Relaxed structures: Ca2FeCo3Si2P2

Biaxial strain was applied to Ca2FeCo3Si2P2 in the (001) plane. Positive strain is tensile. Indices refer to the conventional cell of the ordered crystal (C2). On the tetragonal axes of the simpler crystal in which Fe and Co aren't told apart, (001) is of the type {110}. The atoms and the rest of the lattice relaxed, so that the only stress is the imposed one.

Ca2FeCo3Si2P2 (C2), relaxed in HSE06 (our DFT code):
{"group": "C2", "cell": {"a": 5.392, "b": 9.682, "c": 5.392, "beta": 90.05}, "sites": [["Ca", "4c", 0.25, 0.2498, 0.2525], ["Co", "2a", 0, 0.5058, 0], ["Co", "2b", 0, 0.0056, 0.5], ["Co", "2b", 0, 0.5054, 0.5], ["Fe", "2a", 0, 0.0071, 0], ["P", "4c", 0.2463, 0.1179, 0.7539], ["Si", "4c", 0.2461, 0.8859, 0.2456]]}

Ca2FeCo3Si2P2 (C2), relaxed in optB88-vdW (CP2K):
{"group": "C2", "cell": {"a": 5.458, "b": 9.809, "c": 5.458, "beta": 90.03}, "sites": [["Ca", "4c", 0.2497, 0.2502, 0.2518], ["Co", "2a", 0, 0.4945, 0], ["Co", "2b", 0, 0.4951, 0.5], ["Co", "2b", 0, 0.9948, 0.5], ["Fe", "2a", 0, 0.9937, 0], ["P", "4c", 0.2478, 0.879, 0.2478], ["Si", "4c", 0.248, 0.1161, 0.7525]]}

Ca2FeCo3Si2P2 (C2), -2.4% biaxial strain in the (001) plane, relaxed in r2SCAN (our DFT code):
{"group": "C2", "cell": {"a": 5.266, "b": 9.562, "c": 5.454, "beta": 90.01}, "sites": [["Ca", "4c", 0.2498, 0.25, 0.252], ["Co", "2a", 0, 0.4942, 0], ["Co", "2b", 0, 0.4946, 0.5], ["Co", "2b", 0, 0.9944, 0.5], ["Fe", "2a", 0, 0.9933, 0], ["P", "4c", 0.2476, 0.8783, 0.2474], ["Si", "4c", 0.2479, 0.1178, 0.7528]]}

Ca2FeCo3Si2P2 (C2), -2.4% biaxial strain in the (001) plane, relaxed in PBEsol (our DFT code):
{"group": "C2", "cell": {"a": 5.244, "b": 9.445, "c": 5.442, "beta": 90.03}, "sites": [["Ca", "4c", 0.2498, 0.2498, 0.2518], ["Co", "2a", 0, 0.4938, 0], ["Co", "2b", 0, 0.4942, 0.5], ["Co", "2b", 0, 0.9941, 0.5], ["Fe", "2a", 0, 0.9931, 0], ["P", "4c", 0.2483, 0.8774, 0.2479], ["Si", "4c", 0.2485, 0.1196, 0.7523]]}

Ca2FeCo3Si2P2 (C2), -2.4% biaxial strain in the (001) plane, relaxed in HSE06 (our DFT code):
{"group": "C2", "cell": {"a": 5.262, "b": 9.449, "c": 5.442, "beta": 90.06}, "sites": [["Ca", "4c", 0.25, 0.7502, 0.7524], ["Co", "2a", 0, 0.0055, 0], ["Co", "2a", 0, 0.5056, 0], ["Co", "2b", 0, 0.0058, 0.5], ["Fe", "2b", 0, 0.5071, 0.5], ["P", "4c", 0.2464, 0.6202, 0.2536], ["Si", "4c", 0.2462, 0.3832, 0.7458]]}

Ca2FeCo3Si2P2 (C2), -2.4% biaxial strain in the (001) plane, relaxed in optB88-vdW (CP2K):
{"group": "C2", "cell": {"a": 5.327, "b": 9.572, "c": 5.526, "beta": 90.02}, "sites": [["Ca", "4c", 0.2497, 0.7498, 0.7518], ["Co", "2a", 0, 0.4948, 0], ["Co", "2a", 0, 0.9951, 0], ["Co", "2b", 0, 0.9945, 0.5], ["Fe", "2b", 0, 0.4937, 0.5], ["P", "4c", 0.2484, 0.3771, 0.7478], ["Si", "4c", 0.2484, 0.6184, 0.2526]]}

Ca2FeCo3Si2P2 (C2), -1.2% biaxial strain in the (001) plane, relaxed in r2SCAN (our DFT code):
{"group": "C2", "cell": {"a": 5.33, "b": 9.68, "c": 5.424, "beta": 90.02}, "sites": [["Ca", "4c", 0.2498, 0.2502, 0.2521], ["Co", "2a", 0, 0.4942, 0], ["Co", "2b", 0, 0.4946, 0.5], ["Co", "2b", 0, 0.9944, 0.5], ["Fe", "2a", 0, 0.9933, 0], ["P", "4c", 0.2474, 0.8792, 0.2473], ["Si", "4c", 0.2477, 0.1167, 0.7528]]}

Ca2FeCo3Si2P2 (C2), -1.2% biaxial strain in the (001) plane, relaxed in PBEsol (our DFT code):
{"group": "C2", "cell": {"a": 5.308, "b": 9.561, "c": 5.406, "beta": 90.03}, "sites": [["Ca", "4c", 0.2498, 0.25, 0.2518], ["Co", "2a", 0, 0.4938, 0], ["Co", "2b", 0, 0.4941, 0.5], ["Co", "2b", 0, 0.994, 0.5], ["Fe", "2a", 0, 0.9931, 0], ["P", "4c", 0.248, 0.8781, 0.2478], ["Si", "4c", 0.2483, 0.1188, 0.7524]]}

Ca2FeCo3Si2P2 (C2), -1.2% biaxial strain in the (001) plane, relaxed in HSE06 (our DFT code):
{"group": "C2", "cell": {"a": 5.327, "b": 9.566, "c": 5.416, "beta": 90.05}, "sites": [["Ca", "4c", 0.25, 0.75, 0.7524], ["Co", "2a", 0, 0.0055, 0], ["Co", "2a", 0, 0.5056, 0], ["Co", "2b", 0, 0.0058, 0.5], ["Fe", "2b", 0, 0.5071, 0.5], ["P", "4c", 0.2463, 0.6192, 0.2538], ["Si", "4c", 0.2461, 0.3845, 0.7457]]}

Ca2FeCo3Si2P2 (C2), -1.2% biaxial strain in the (001) plane, relaxed in optB88-vdW (CP2K):
{"group": "C2", "cell": {"a": 5.392, "b": 9.69, "c": 5.49, "beta": 90.02}, "sites": [["Ca", "4c", 0.2497, 0.75, 0.7518], ["Co", "2a", 0, 0.4948, 0], ["Co", "2a", 0, 0.9951, 0], ["Co", "2b", 0, 0.9945, 0.5], ["Fe", "2b", 0, 0.4937, 0.5], ["P", "4c", 0.2481, 0.3779, 0.7477], ["Si", "4c", 0.2482, 0.6174, 0.2526]]}

Ca2FeCo3Si2P2 (C2), +1.2% biaxial strain in the (001) plane, relaxed in r2SCAN (our DFT code):
{"group": "C2", "cell": {"a": 5.46, "b": 9.915, "c": 5.372, "beta": 90.03}, "sites": [["Ca", "4c", 0.2498, 0.2506, 0.252], ["Co", "2a", 0, 0.4942, 0], ["Co", "2b", 0, 0.4947, 0.5], ["Co", "2b", 0, 0.9944, 0.5], ["Fe", "2a", 0, 0.9934, 0], ["P", "4c", 0.2473, 0.8819, 0.2473], ["Si", "4c", 0.2476, 0.1136, 0.7528]]}

Ca2FeCo3Si2P2 (C2), +1.2% biaxial strain in the (001) plane, relaxed in PBEsol (our DFT code):
{"group": "C2", "cell": {"a": 5.437, "b": 9.793, "c": 5.347, "beta": 90.05}, "sites": [["Ca", "4c", 0.2498, 0.7505, 0.7518], ["Co", "2a", 0, 0.494, 0], ["Co", "2a", 0, 0.9941, 0], ["Co", "2b", 0, 0.9937, 0.5], ["Fe", "2b", 0, 0.4931, 0.5], ["P", "4c", 0.2476, 0.3802, 0.7479], ["Si", "4c", 0.248, 0.6163, 0.2522]]}

Ca2FeCo3Si2P2 (C2), +1.2% biaxial strain in the (001) plane, relaxed in HSE06 (our DFT code):
{"group": "C2", "cell": {"a": 5.456, "b": 9.798, "c": 5.369, "beta": 90.04}, "sites": [["Ca", "4c", 0.2499, 0.2496, 0.2525], ["Co", "2a", 0, 0.5059, 0], ["Co", "2b", 0, 0.0056, 0.5], ["Co", "2b", 0, 0.5054, 0.5], ["Fe", "2a", 0, 0.0071, 0], ["P", "4c", 0.2462, 0.1165, 0.754], ["Si", "4c", 0.246, 0.8875, 0.2455]]}

Ca2FeCo3Si2P2 (C2), +1.2% biaxial strain in the (001) plane, relaxed in optB88-vdW (CP2K):
{"group": "C2", "cell": {"a": 5.523, "b": 9.926, "c": 5.43, "beta": 90.03}, "sites": [["Ca", "4c", 0.2497, 0.2504, 0.2517], ["Co", "2a", 0, 0.4945, 0], ["Co", "2b", 0, 0.4951, 0.5], ["Co", "2b", 0, 0.9948, 0.5], ["Fe", "2a", 0, 0.9937, 0], ["P", "4c", 0.2477, 0.8804, 0.2479], ["Si", "4c", 0.2478, 0.1146, 0.7524]]}

Ca2FeCo3Si2P2 (C2), +2.4% biaxial strain in the (001) plane, relaxed in r2SCAN (our DFT code):
{"group": "C2", "cell": {"a": 5.525, "b": 10.032, "c": 5.349, "beta": 90.04}, "sites": [["Ca", "4c", 0.2498, 0.2508, 0.2519], ["Co", "2a", 0, 0.4941, 0], ["Co", "2b", 0, 0.4947, 0.5], ["Co", "2b", 0, 0.9944, 0.5], ["Fe", "2a", 0, 0.9934, 0], ["P", "4c", 0.2472, 0.8836, 0.2475], ["Si", "4c", 0.2476, 0.1116, 0.7526]]}

Ca2FeCo3Si2P2 (C2), +2.4% biaxial strain in the (001) plane, relaxed in PBEsol (our DFT code):
{"group": "C2", "cell": {"a": 5.502, "b": 9.91, "c": 5.322, "beta": 90.05}, "sites": [["Ca", "4c", 0.2498, 0.7507, 0.7517], ["Co", "2a", 0, 0.4939, 0], ["Co", "2a", 0, 0.9941, 0], ["Co", "2b", 0, 0.9937, 0.5], ["Fe", "2b", 0, 0.4931, 0.5], ["P", "4c", 0.2476, 0.3817, 0.7481], ["Si", "4c", 0.248, 0.6146, 0.252]]}

Ca2FeCo3Si2P2 (C2), +2.4% biaxial strain in the (001) plane, relaxed in HSE06 (our DFT code):
{"group": "C2", "cell": {"a": 5.521, "b": 9.914, "c": 5.348, "beta": 90.04}, "sites": [["Ca", "4c", 0.2499, 0.2494, 0.2524], ["Co", "2a", 0, 0.5059, 0], ["Co", "2b", 0, 0.0056, 0.5], ["Co", "2b", 0, 0.5054, 0.5], ["Fe", "2a", 0, 0.007, 0], ["P", "4c", 0.2461, 0.115, 0.7541], ["Si", "4c", 0.246, 0.8892, 0.2455]]}

Ca2FeCo3Si2P2 (C2), +2.4% biaxial strain in the (001) plane, relaxed in optB88-vdW (CP2K):
{"group": "C2", "cell": {"a": 5.589, "b": 10.043, "c": 5.404, "beta": 90.04}, "sites": [["Ca", "4c", 0.2497, 0.2506, 0.2515], ["Co", "2a", 0, 0.4945, 0], ["Co", "2b", 0, 0.4951, 0.5], ["Co", "2b", 0, 0.9947, 0.5], ["Fe", "2a", 0, 0.9937, 0], ["P", "4c", 0.2476, 0.8821, 0.2482], ["Si", "4c", 0.2477, 0.1127, 0.7521]]}

Ca2FeCo3Si2P2 (C2), +2.4% biaxial strain in the (001) plane, other dimensions held, relaxed in r2SCAN (our DFT code):
{"group": "C2", "cell": {"a": 5.525, "b": 10.032, "c": 5.397, "beta": 90.03}, "sites": [["Ca", "4c", 0.2498, 0.7508, 0.7519], ["Co", "2a", 0, 0.4944, 0], ["Co", "2a", 0, 0.9947, 0], ["Co", "2b", 0, 0.9942, 0.5], ["Fe", "2b", 0, 0.4934, 0.5], ["P", "4c", 0.2472, 0.384, 0.7474], ["Si", "4c", 0.2476, 0.6112, 0.2526]]}

Ca2FeCo3Si2P2 (C2), +2.4% biaxial strain in the (001) plane, other dimensions held, relaxed in PBEsol (our DFT code):
{"group": "C2", "cell": {"a": 5.502, "b": 9.91, "c": 5.375, "beta": 90.04}, "sites": [["Ca", "4c", 0.2498, 0.2506, 0.2517], ["Co", "2a", 0, 0.4937, 0], ["Co", "2b", 0, 0.4941, 0.5], ["Co", "2b", 0, 0.994, 0.5], ["Fe", "2a", 0, 0.9931, 0], ["P", "4c", 0.2476, 0.8822, 0.2481], ["Si", "4c", 0.248, 0.1141, 0.752]]}

Ca2FeCo3Si2P2 (C2), +2.4% biaxial strain in the (001) plane, other dimensions held, relaxed in HSE06 (our DFT code):
{"group": "C2", "cell": {"a": 5.521, "b": 9.914, "c": 5.392, "beta": 90.05}, "sites": [["Ca", "4c", 0.25, 0.2495, 0.2524], ["Co", "2a", 0, 0.5058, 0], ["Co", "2b", 0, 0.0055, 0.5], ["Co", "2b", 0, 0.5053, 0.5], ["Fe", "2a", 0, 0.007, 0], ["P", "4c", 0.246, 0.1147, 0.7542], ["Si", "4c", 0.246, 0.8895, 0.2454]]}

Ca2FeCo3Si2P2 (C2), +2.4% biaxial strain in the (001) plane, other dimensions held, relaxed in optB88-vdW (CP2K):
{"group": "C2", "cell": {"a": 5.589, "b": 10.043, "c": 5.458, "beta": 90.03}, "sites": [["Ca", "4c", 0.2497, 0.7505, 0.7515], ["Co", "2a", 0, 0.4948, 0], ["Co", "2a", 0, 0.9952, 0], ["Co", "2b", 0, 0.9946, 0.5], ["Fe", "2b", 0, 0.4937, 0.5], ["P", "4c", 0.2476, 0.3825, 0.7481], ["Si", "4c", 0.2478, 0.6123, 0.2522]]}
